Computed properties of Ta4ZnPbC2 (P-6m2)

Ta4ZnPbC2 was derived from Ta4ZnGaC2 (P-6m2) by replacing Ga by Pb.

The geometry is from r2SCAN (VASP, 520 eV cutoff) under symmetry constraints. Single-point runs followed with RPA@r2SCAN (VASP). Values from the machine-learned potential PET-OMAD-S follow a separate relaxation.

Computing times, on virtual CPUs of a shared Intel Xeon server
Method | k-points | One run
r2SCAN (VASP) | 14×14×3 | not given
r2SCAN (GPAW) | 14×14×3 | 2.1 min on 8 CPUs
mBEEF (VASP) | 14×14×3 | not given
RPA@r2SCAN (VASP) | n/a | not given
PET-OMAD-S | n/a | under 1 s on 1 CPU
One run is the wall time to compute the 8-atom cell from scratch, at fixed geometry with those k-points, plus any analysis of its bands, orbitals and charges, which differs between methods. The RPA's time for a cell covers about twenty starts of its program, on the primitive cell and several k-meshes, which count as one run.

The formation energy's elemental references include diamond-cubic C. The RPA's numerical error is about 5 meV per atom in a crystal with a clear gap and 15 in one without, or at times three times that, so it doesn't resolve smaller differences. The density of states is a broadened average over interpolated bands, and can be 20% or more from the value at the Fermi level itself.

Property | Method and value
Formation energy (eV/atom) | r2SCAN gives −0.315, RPA@r2SCAN gives −0.324, PET-OMAD-S gives −0.339
Volume per atom (Å³) | r2SCAN gives 15.28, PET-OMAD-S gives 14.95
Bulk modulus (GPa) | PET-OMAD-S gives 167
Density of states at E_F (states/eV per atom) | r2SCAN gives 0.47

It has no band gap in r2SCAN, and the states at the Fermi level are mainly Ta d.

At 0 K, PET-OMAD-S finds no imaginary vibration in a supercell of 32 atoms.

{"space_group": "P-6m2 (No. 187)", "abc_angstrom": [3.186, 3.186, 13.909], "angles": [90, 90, 120], "sites": [["C", "2h", 0.3333, 0.6667, 0.2394], ["Zn", "1e", 0.6667, 0.3333, 0], ["Pb", "1b", 0, 0, 0.5], ["Ta", "2i", 0.6667, 0.3333, 0.3249], ["Ta", "2g", 0, 0, 0.156]]}